Relaxed structures: PbS

The amount of Sb in strained PbS was varied, by putting it in place of one Pb atom in cells of 32, 16 and 8 atoms. In each cell the atoms and the lattice normal to the strained plane relaxed.

Sb substituting for Pb in PbS (I4/mmm), under -0.5% of biaxial strain in the (001) plane, 6.25% Sb, relaxed in PBE (VASP):
{"group": "Fmm2", "cell": {"a": 12.003, "b": 16.91, "c": 16.91}, "sites": [["Pb", "4a", 0, 0, 0.2479], ["Pb", "4a", 0, 0, 0.4972], ["Pb", "4a", 0, 0, 0.7461], ["Pb", "8c", 0, 0.2486, 0.2458], ["Pb", "8c", 0, 0.2495, 0.5005], ["Pb", "16e", 0.2477, 0.1252, 0.3736], ["Pb", "16e", 0.2488, 0.125, 0.1238], ["S", "8b", 0.25, 0.25, 0.2496], ["S", "8b", 0.25, 0.25, 0.4993], ["S", "8c", 0, 0.1138, 0.8852], ["S", "8c", 0, 0.1246, 0.6242], ["S", "8c", 0, 0.1252, 0.3746], ["S", "8c", 0, 0.127, 0.1263], ["S", "8d", 0.2394, 0, 0.9991], ["S", "8d", 0.25, 0, 0.2493], ["Sb", "4a", 0, 0, 0.9914]]}

Sb substituting for Pb in PbS (I4/mmm), under -0.5% of biaxial strain in the (001) plane, 12.5% Sb, relaxed in PBE (VASP):
16
Lattice="0 -8.455 -0.0228 -8.455 0 0 -4.2275 4.2114 -6.0125" pbc="T T T"
Pb -8.467 -4.226 -6.003
S -10.514 -2.081 -5.998
S -6.419 -2.081 -5.998
Pb -4.239 -0.071 -5.992
S -10.775 2.268 -5.981
S -6.159 2.268 -5.981
Pb -8.467 -0.097 -5.948
Sb -4.239 4.041 -5.876
S -4.239 -4.261 -3.285
S -8.467 -0.026 -3.097
Pb -6.37 -6.383 -2.972
Pb -2.108 -6.383 -2.972
S -8.467 -4.227 -3.014
Pb -10.563 -2.12 -3.015
Pb -6.371 -2.12 -3.015
S -4.239 0 -3.003

Sb substituting for Pb in PbS (I4/mmm), under -0.5% of biaxial strain in the (001) plane, 25% Sb, relaxed in PBE (VASP):
8
Lattice="4.2275 -4.2275 0.0382 -4.2275 -4.2275 0.0382 0 4.2809 -5.9755" pbc="T T T"
S 0.023 -4.179 -2.951
Pb -2.082 -2.065 -2.962
Pb 2.129 -2.065 -2.962
S 0.023 0.075 -2.744
Pb 0.023 -4.21 -0.073
Sb 0.023 0.039 -0.109
S -1.912 -6.483 0.022
S -2.269 -2.255 -0.016
